MgPt4NiPd3 (Fmm2)

MgPt4NiPd3 was built from MgPt4Pd4 (I4/mmm) by replacing 25% of the Pd by Ni in an ordered pattern.

How was it computed?
We optimised the atoms and lattice with plane-wave PBEsol, keeping the symmetry. For comparison we relaxed it with the hybrid HSE06 and the machine-learned potential MACE-MPA-0.

Computing times, on virtual CPUs of a shared AMD EPYC server
Method | k-points | One run
PBEsol | 9×9×9 | 3.9 min on 2 CPUs
HSE06 | 9×9×9 | 3.5 min on 16 CPUs
MACE-MPA-0 | n/a | under 1 s on 1 CPU
One run is the wall time to compute the 9-atom cell from scratch, at fixed geometry with those k-points, plus any analysis of its bands, orbitals and charges, which differs between methods.

HSE06 tends to make a metal's bands too wide and its moments too large, so a GGA is often nearer to measurement. The density of states is a broadened average over interpolated bands, and can be 20% or more from the value at the Fermi level itself. The spins were started parallel, and another order may lie lower.

Where are the atoms?
data_MgPt4NiPd3
_symmetry_space_group_name_H-M 'Fmm2'
_symmetry_Int_Tables_number 42
_cell_length_a 3.818
_cell_length_b 11.541
_cell_length_c 11.745
_cell_angle_alpha 90
_cell_angle_beta 90
_cell_angle_gamma 90
loop_
_atom_site_label
_atom_site_fract_x
_atom_site_fract_y
_atom_site_fract_z
Mg1 0 0 0.0001
Ni1 0 0 0.6715
Pd1 0 0 0.3311
Pd2 0 0.3364 0.0018
Pt1 0 0.3346 0.3316
Pt2 0 0.1613 0.1652

What does the calculation predict?
Property | PBEsol | HSE06 | MACE-MPA-0
Formation energy (eV/atom) | −0.231 | n/a | −0.243
Spin moment per atom (μB) | 0.08 | 0.25 | n/a
Volume per atom (Å³) | 14.38 | n/a | 15.05
Bulk modulus (GPa) | 210 | n/a | 179
Density of states within 0.4 eV of E_F (states/eV per atom) | 1.16 | 0.48 | n/a
Shear modulus (GPa) | 81 | n/a | 66
Debye temperature from elasticity (K) | 316 | n/a | 289

It has no band gap in PBEsol, and the states at the Fermi level are mainly Pt d, Pd d and Ni d. It has none in HSE06 either.

What is known of its stability?
At 0 K, PBEsol finds no imaginary vibration at the zone centre. Its PBEsol energy of mixing from MgPt4Pd4 and MgPt4Ni4 in the I4/mmm structure is +8 meV/atom.